Relaxed structures: CsCdBr3

Films of CsCdBr3 with (10-10) faces were cut to different thicknesses. Each has the bulk's composition, and bare surfaces. The in-plane lattice was held at the bulk's, and all atoms relaxed.

The (10-10) surface of CsCdBr3 (P63/mmc), 6.8 Å film, relaxed in PBE (Quantum ESPRESSO):
10
Lattice="6.9202 0 0 0 7.8941 0 0 0 17.5591" pbc="T T F"
Br 5.19 3.947 6.597
Cs 5.19 0 6.895
Br 1.73 1.997 7.623
Br 1.73 5.897 7.623
Cd 0 3.947 8.78
Cd 3.46 3.947 8.78
Br 5.19 1.997 9.936
Br 5.19 5.897 9.936
Cs 1.73 0 10.664
Br 1.73 3.947 10.962

The (10-10) surface of CsCdBr3 (P63/mmc), 13.7 Å film, relaxed in PBE (Quantum ESPRESSO):
20
Lattice="6.9202 0 0 0 7.8941 0 0 0 24.3978" pbc="T T F"
Br 5.19 3.947 6.539
Cs 5.19 0 6.924
Br 1.73 1.967 7.654
Br 1.73 5.927 7.654
Cd 0.018 3.947 8.707
Cd 3.442 3.947 8.707
Br 5.19 2.045 9.92
Br 5.19 5.849 9.92
Br 1.73 3.947 10.949
Cs 1.73 0 11.074
Cs 5.19 3.947 13.324
Br 5.19 0 13.449
Br 1.73 1.902 14.478
Br 1.73 5.993 14.478
Cd 3.478 0 15.691
Cd 6.902 0 15.691
Br 5.19 1.98 16.743
Br 5.19 5.915 16.743
Cs 1.73 3.947 17.473
Br 1.73 0 17.859

The (10-10) surface of CsCdBr3 (P63/mmc), 20.5 Å film, relaxed in PBE (Quantum ESPRESSO):
30
Lattice="6.9202 0 0 0 7.8941 0 0 0 31.2365" pbc="T T F"
Br 5.19 3.947 6.521
Cs 5.19 0 6.908
Br 1.73 1.967 7.639
Br 1.73 5.927 7.639
Cd 0.018 3.947 8.69
Cd 3.442 3.947 8.69
Br 5.19 2.047 9.903
Br 5.19 5.847 9.903
Br 1.73 3.947 10.934
Cs 1.73 0 11.061
Cs 5.19 3.947 13.329
Br 5.19 0 13.392
Br 1.73 1.929 14.501
Br 1.73 5.965 14.501
Cd 0 0 15.618
Cd 3.46 0 15.618
Br 5.19 1.929 16.735
Br 5.19 5.965 16.735
Br 1.73 0 17.845
Cs 1.73 3.947 17.907
Cs 5.19 0 20.176
Br 5.19 3.947 20.302
Br 1.73 2.047 21.334
Br 1.73 5.847 21.334
Cd 3.478 3.947 22.547
Cd 6.902 3.947 22.547
Br 5.19 1.967 23.598
Br 5.19 5.927 23.598
Cs 1.73 0 24.328
Br 1.73 3.947 24.715
